Crystal record: Mg2FeIr5B2 (P4/mbm)

The starting structure is Materials Project mp-1188243.

VASP relaxed the atoms and the lattice in PBE, with PBE PAW potentials (B, Mg, Fe_pv, Ir), a 520 eV cutoff, Gaussian smearing of 0.1 eV and 3×3×9 k-points along the computed cell's own vectors. The spins are collinear and spin–orbit coupling is left out, so no moment has an orbital part. An atom's moment is the part within a sphere round it, so the atoms' moments needn't add up to the cell's. In a test, such moments on V to Ni lay typically 0.2 to 0.4 μB from measured ordered moments. In a test, a search of spin orders like the one below ended with antiparallel spins for three in four known antiferromagnets, and with parallel ones for seven in eight ferromagnets.

Computing times, on virtual CPUs of a shared Intel Xeon server
Method | k-points | Work | Runs | Total CPU time
PBE (VASP) | 3×3×9 | 1 cell of 20 atoms, relaxed | 5 | 66 min
A total includes any relaxation, mostly from another method's geometry, and further runs for band edges, spin states, other properties or references, whose cells and meshes can differ.

The PBE formation energy is against the pure elements, each relaxed by the same method, and has no fitted corrections. In a test on known compounds, such values lay typically 0.05 eV per atom from measured enthalpies, and over 0.18 in one case of ten. It doesn't show whether the crystal is stable against other compounds.

The crystal is tetragonal (P4/mbm). Its 20-atom cell in extended XYZ format, in Å:
20
Lattice="9.4184 0 0 0 9.4184 0 0 0 2.9433" pbc="T T T"
B 5.895 1.185 0
B 3.524 8.233 0
B 1.185 3.524 0
B 8.233 5.895 0
Mg 7.758 3.049 0
Mg 1.66 6.369 0
Mg 3.049 1.66 0
Mg 6.369 7.758 0
Fe 4.709 4.709 0
Fe 0 0 0
Ir 4.709 0 1.472
Ir 0 4.709 1.472
Ir 6.725 5.384 1.472
Ir 2.694 4.034 1.472
Ir 2.016 8.743 1.472
Ir 7.403 0.675 1.472
Ir 4.034 6.725 1.472
Ir 5.384 2.694 1.472
Ir 0.675 2.016 1.472
Ir 8.743 7.403 1.472

Spin moments in μB, in the same order of atoms:
PBE: 0.00 0.00 0.00 0.00 0.00 0.00 0.00 0.00 2.94 −2.94 0.00 0.00 0.12 0.12 −0.12 −0.12 0.12 0.12 −0.12 −0.12

Net spin moment of the 20-atom cell: PBE gives 0.00 μB
Formation energy: PBE gives −0.419 eV/atom
Volume: PBE gives 13.05 Å³ per atom

In PBE the state given has antiparallel spins that cancel, and no gap or one of under 0.1 eV. Its spins started with sizes of 3 μB on Fe. The crystal was first relaxed from a start with parallel spins, and one other pattern of signs was then tried at that geometry. That lay 36 meV per atom of Fe below the first state, so it was relaxed in its turn and is the one given. The first had parallel spins, with a net moment of 7.12 μB for this cell. An order that wasn't tried may lie lower. The relaxation kept the symmetry of the atoms and their starting spins. Any distortions of under 0.02 Å were then averaged out.